Nb6AlGaC2 (Amm2)

This crystal was modelled from Nb3GaC (Cmcm) by replacing 50% of the Ga by Al in an ordered pattern.

Structure relaxed by r2SCAN in the program VASP. Also run on that structure: SOGGA (VASP). Relaxed separately: PBEsol (GPAW) and the machine-learned potential PET-OMat-S.

Computing times, on virtual CPUs of a shared Intel Xeon server
Method | k-points | One run
r2SCAN (VASP) | 10×10×4 | not given
PBEsol (GPAW) | 10×10×4 | 2.8 min on 8 CPUs
SOGGA (VASP) | 10×10×4 | not given
MS2 (GPAW) | 10×10×4 | 7 min on 8 CPUs
PET-OMat-S | n/a | under 1 s on 1 CPU
One run is the wall time to compute the 10-atom cell from scratch, at fixed geometry with those k-points, plus any analysis of its bands, orbitals and charges, which differs between methods.

The formation energy's elemental references include diamond-cubic C. Optical values are for the mean permittivity over polarisations, from direct transitions, broadened by 0.1 eV or more, and lack excitons, local fields and phonons. They have a k-mesh of their own (14×14×6), which can leave them a few per cent off. Free electrons have Gaussian fillings of 0.2 eV here, and an assumed damping of 0.1 eV. In tests on known metals, the reflectance of orange or red light was typically 5 points off, but up to 30 in coloured ones such as copper and gold. In tests on known crystals, the index and extinction at 193 nm were typically 0.1 off, and at times 0.6. SOGGA is a GGA for solids, which keeps the gradient expansion to second order. The density of states is a broadened average over interpolated bands, and can be 20% or more from the value at the Fermi level itself.

The crystal is orthorhombic (Amm2). Its primitive cell in fractional coordinates:
a, b, c = 5.646, 5.646, 8.467 Å; α, β, γ = 90°, 90°, 146.4°
C 0.9997 0.0003 0.999
C 0.9997 0.0003 0.501
Al 0.2547 0.7453 0.25
Ga 0.7442 0.2558 0.75
Nb 0.9527 0.0473 0.25
Nb 0.05 0.95 0.75
Nb 0.6315 0.3685 0.048
Nb 0.368 0.632 0.9502
Nb 0.368 0.632 0.5498
Nb 0.6315 0.3685 0.452

At 0 K, PET-OMat-S finds no imaginary vibration in a supercell of 80 atoms.

Property | Method and value
Formation energy (eV/atom) | r2SCAN gives −0.582, PBEsol gives −0.534, PET-OMat-S gives −0.490
Volume per atom (Å³) | r2SCAN gives 14.94, PBEsol gives 14.65, PET-OMat-S gives 15.18
Reflectance at 589 nm (%) | r2SCAN gives 52.9, PBEsol gives 50.9
Refractive index at 589 nm | r2SCAN gives 3.52, PBEsol gives 3.52
Extinction coefficient at 193 nm | r2SCAN gives 2.20, PBEsol gives 2.10
Bulk modulus (GPa) | PET-OMat-S gives 177
Density of states within 0.4 eV of E_F (states/eV per atom) | r2SCAN gives 0.42, PBEsol gives 0.45, SOGGA gives 0.46

It has no band gap in r2SCAN, and the states at the Fermi level are mainly Nb d.